Relaxed structures: PbSO3

In PbSO3, a fraction x of the S atoms was replaced by Se. Every composition used one cell of 10 atoms with 2 of these sites, and the atoms and the lattice relaxed.

PbSO3 (P21/m), relaxed in optB88-vdW (SIESTA):
{"group": "P2_1/m", "cell": {"a": 4.556, "b": 5.378, "c": 6.412, "beta": 106.18}, "sites": [["O", "2e", 0.2786, 0.75, 0.8679], ["O", "4f", 0.1928, 0.0187, 0.3273], ["Pb", "2e", 0.3467, 0.25, 0.72], ["S", "2e", 0.0801, 0.25, 0.1708]]}

Pb2SeSO6 (Pm), relaxed in optB88-vdW (SIESTA):
{"group": "Pm", "cell": {"a": 4.579, "b": 5.468, "c": 6.592, "beta": 106.98}, "sites": [["O", "1a", 0.7153, 0, 0.1256], ["O", "1b", 0.3222, 0.5, 0.8774], ["O", "2c", 0.1837, 0.2288, 0.3244], ["O", "2c", 0.803, 0.2529, 0.6598], ["Pb", "1a", 0.3471, 0, 0.7139], ["Pb", "1b", 0.6471, 0.5, 0.301], ["S", "1a", 0.0723, 0, 0.1708], ["Se", "1b", 0.9225, 0.5, 0.8429]]}

PbSeO3 (P21/m), relaxed in PBEsol (VASP):
{"group": "P2_1/m", "cell": {"a": 4.487, "b": 5.539, "c": 6.561, "beta": 106.61}, "sites": [["O", "2e", 0.3071, 0.75, 0.8883], ["O", "4f", 0.1999, 0.0121, 0.332], ["Pb", "2e", 0.3619, 0.25, 0.6983], ["Se", "2e", 0.0877, 0.25, 0.1555]]}

PbSeO3 (P21/m), relaxed in optB88-vdW (SIESTA):
{"group": "P2_1/m", "cell": {"a": 4.568, "b": 5.614, "c": 6.75, "beta": 107.28}, "sites": [["O", "2e", 0.3268, 0.75, 0.8871], ["O", "4f", 0.1883, 0.0063, 0.3365], ["Pb", "2e", 0.3515, 0.25, 0.6942], ["Se", "2e", 0.0744, 0.25, 0.158]]}
